Crystal record: YCo4Ge6 (I-42m)

The starting structure is that of YRu4Sn6 (I-42m), with Ru replaced by Co, and Sn replaced by Ge.

VASP relaxed the atoms and the lattice in PBE, with PBE PAW potentials (Co, Ge_d, Y_sv), a 520 eV cutoff, Gaussian smearing of 0.1 eV and 6×6×6 k-points along the computed cell's own vectors. The spins are collinear and spin–orbit coupling is left out, so no moment has an orbital part. An atom's moment is the part within a sphere round it, so the atoms' moments needn't add up to the cell's.

Computing times, on virtual CPUs of a shared Intel Xeon server
Method | k-points | Work | Runs | Total CPU time
PBE (VASP) | 6×6×6 | 1 cell of 11 atoms, relaxed | 6 | 5.2 h
A total includes any relaxation, mostly from another method's geometry, and further runs for band edges, spin states, other properties or references, whose cells and meshes can differ.

The PBE formation energy is against the pure elements, each relaxed by the same method, and has no fitted corrections. In a test on known compounds, such values lay typically 0.05 eV per atom from measured enthalpies, and over 0.18 in one case of ten. It doesn't show whether the crystal is stable against other compounds.

The crystal is tetragonal (I-42m). Its 11-atom cell in POSCAR format:
YCo4Ge6
1.0
-3.1472 3.1472 4.2947
3.1472 -3.1472 4.2947
3.1472 3.1472 -4.2947
Co Ge Y
4 6 1
Direct
0.2411 0.591 0
0.409 0.409 0.6501
0.591 0.2411 0
0.7589 0.7589 0.3499
0.8752 0.5205 0
0.5205 0.8752 0
0.1248 0.1248 0.6453
0 0.5 0.5
0.4795 0.4795 0.3547
0.5 0 0.5
0 0 0

Spin moments in μB, in the same order of atoms:
PBE: 0.00 0.00 0.00 0.00 0.00 0.00 0.00 0.00 0.00 0.00 0.00

Net spin moment of the 11-atom cell: PBE gives 0.00 μB
Formation energy: PBE gives −0.386 eV/atom
Volume: PBE gives 15.47 Å³ per atom

In PBE the state given has no atom with a moment of 0.1 μB or more, and no gap or one of under 0.1 eV. Its spins started with sizes of 2.5 μB on Co. The crystal was first relaxed from a start with parallel spins, and two other patterns of signs were then tried at that geometry. Both ended with much the same moments as the first. An order that wasn't tried may lie lower. The relaxation kept the symmetry of the atoms and their starting spins. Any distortions of under 0.02 Å were then averaged out.